Relaxed structures: AgNO2

Sheets with different numbers of (010) layers were taken from layered AgNO2, stacked as in the bulk. Each sheet stands free in vacuum, and its atoms and in-plane lattice relaxed.

AgNO2 (Imm2), relaxed in r2SCAN+D3(BJ) (our DFT code):
{"group": "Imm2", "cell": {"a": 3.202, "b": 6.358, "c": 5.12}, "sites": [["Ag", "2a", 0, 0, 0.9534], ["N", "2a", 0, 0, 0.3943], ["O", "4d", 0, 0.1656, 0.5262]]}

AgNO2 (Imm2), relaxed in rVV10 (our DFT code):
{"group": "Imm2", "cell": {"a": 3.269, "b": 6.459, "c": 5.166}, "sites": [["Ag", "2a", 0, 0, 0.9541], ["N", "2a", 0, 0, 0.3934], ["O", "4d", 0, 0.1654, 0.5263]]}

AgNO2 (Imm2), relaxed in LDA (VASP):
{"group": "Imm2", "cell": {"a": 3.119, "b": 6.225, "c": 4.946}, "sites": [["Ag", "2a", 0, 0, 0.9552], ["N", "2a", 0, 0, 0.3895], ["O", "4d", 0, 0.1695, 0.5276]]}

A sheet of AgNO2 (Imm2), 1 layer, unstable to distortion according to a learned potential, relaxed in r2SCAN+D3(BJ) (our DFT code):
4
Lattice="3.107 0 0 0 4.8778 0 0 0 15.1363" pbc="T T F"
O 0 2.315 6.507
Ag 0 0.216 7.568
N 0 2.958 7.568
O 0 2.315 8.629

A sheet of AgNO2 (Imm2), 1 layer, unstable to distortion according to a learned potential, relaxed in rVV10 (our DFT code):
4
Lattice="3.1506 0 0 0 4.9481 0 0 0 15.1363" pbc="T T F"
O 0 2.35 6.492
Ag 0 0.215 7.568
N 0 3.001 7.568
O 0 2.35 8.645

A sheet of AgNO2 (Imm2), 1 layer, unstable to distortion according to a learned potential, relaxed in LDA (VASP):
4
Lattice="2.9548 0 0 0 4.7427 0 0 0 15.1363" pbc="T T F"
O 0 2.243 6.507
Ag 0 0.21 7.568
N 0 2.893 7.568
O 0 2.243 8.63

A sheet of AgNO2 (Imm2), 2 layers, relaxed in r2SCAN+D3(BJ) (our DFT code):
8
Lattice="3.1325 0 0 0 4.9641 0 0 0 18.3661" pbc="T T F"
O 0 2.48 6.265
N 0 3.025 7.343
Ag 0 0.171 7.757
O 0 2.266 8.386
O 1.566 4.748 9.98
Ag 1.566 2.653 10.609
N 1.566 0.543 11.023
O 1.566 4.962 12.101

A sheet of AgNO2 (Imm2), 2 layers, relaxed in rVV10 (our DFT code):
8
Lattice="3.1813 0 0 0 5.0302 0 0 0 18.3661" pbc="T T F"
O 0 2.533 6.205
N 0 3.067 7.304
Ag 0 0.166 7.738
O 0 2.282 8.357
O 1.591 4.798 10.009
Ag 1.591 2.681 10.628
N 1.591 0.552 11.062
O 1.591 0.018 12.161

A sheet of AgNO2 (Imm2), 2 layers, relaxed in LDA (VASP):
8
Lattice="2.9975 0 0 0 4.8194 0 0 0 18.3661" pbc="T T F"
O 0 2.426 6.26
N 0 2.956 7.35
Ag 0 0.153 7.793
O 0 2.177 8.387
O 1.499 4.586 9.979
Ag 1.499 2.562 10.573
N 1.499 0.546 11.016
O 1.499 0.016 12.106

A sheet of AgNO2 (Imm2), 3 layers, relaxed in r2SCAN+D3(BJ) (our DFT code):
12
Lattice="3.1552 0 0 0 5.0003 0 0 0 21.5958" pbc="T T F"
O 0 2.437 6.363
N 0 3.046 7.421
Ag 0 0.223 7.628
O 0 2.342 8.48
O 1.578 4.842 9.745
N 1.578 0.517 10.798
Ag 1.578 2.705 10.798
O 1.578 4.842 11.851
O 0 2.342 13.116
Ag 0 0.223 13.968
N 0 3.046 14.175
O 0 2.437 15.233

A sheet of AgNO2 (Imm2), 3 layers, relaxed in rVV10 (our DFT code):
12
Lattice="3.2024 0 0 0 5.0534 0 0 0 21.5958" pbc="T T F"
O 0 2.523 6.205
N 0 3.095 7.295
Ag 0 0.218 7.59
O 0 2.344 8.355
O 1.601 4.87 9.73
N 1.601 0.504 10.798
Ag 1.601 2.705 10.798
O 1.601 4.87 11.866
O 0 2.344 13.241
Ag 0 0.218 14.006
N 0 3.095 14.301
O 0 2.523 15.391

A sheet of AgNO2 (Imm2), 3 layers, relaxed in LDA (VASP):
12
Lattice="3.0201 0 0 0 4.8319 0 0 0 21.5958" pbc="T T F"
O 0 2.421 6.249
N 0 2.97 7.335
Ag 0 0.183 7.701
O 0 2.213 8.373
O 1.51 4.664 9.742
N 1.51 0.52 10.798
Ag 1.51 2.604 10.798
O 1.51 4.664 11.853
O 0 2.213 13.223
Ag 0 0.183 13.895
N 0 2.97 14.261
O 0 2.421 15.347
